Relaxed structures: YSi2

In YSi2, every Si atom was replaced by B, C or Ga. Each began in the structure of YSi2, and the atoms and the lattice relaxed within its symmetry.

YSi2 (P6/mmm), relaxed in MS2 (VASP):
{"group": "P6/mmm", "cell": {"a": 4.026, "c": 4.011}, "sites": [["Si", "2d", "1/3", "2/3", 0.5], ["Y", "1a", 0, 0, 0]]}

YC2 (P6/mmm), unstable to distortion according to a learned potential, relaxed in PBEsol (VASP):
{"group": "P6/mmm", "cell": {"a": 2.922, "c": 3.917}, "sites": [["C", "2d", "1/3", "2/3", 0.5], ["Y", "1a", 0, 0, 0]]}

YC2 (P6/mmm), unstable to distortion according to a learned potential, relaxed in LDA (GPAW):
{"group": "P6/mmm", "cell": {"a": 2.884, "c": 3.903}, "sites": [["C", "2d", "1/3", "2/3", 0.5], ["Y", "1a", 0, 0, 0]]}

YGa2 (P6/mmm), relaxed in MS2 (VASP):
{"group": "P6/mmm", "cell": {"a": 4.168, "c": 4.073}, "sites": [["Ga", "2d", "1/3", "2/3", 0.5], ["Y", "1a", 0, 0, 0]]}

YGa2 (P6/mmm), held on the lattice of YSi2, relaxed in PBEsol (VASP):
{"group": "P6/mmm", "cell": {"a": 4.072, "c": 3.89}, "sites": [["Ga", "2d", "1/3", "2/3", 0.5], ["Y", "1a", 0, 0, 0]]}

YGa2 (P6/mmm), held on the lattice of YSi2, relaxed in LDA (GPAW):
{"group": "P6/mmm", "cell": {"a": 4.038, "c": 3.859}, "sites": [["Ga", "2d", "1/3", "2/3", 0.5], ["Y", "1a", 0, 0, 0]]}
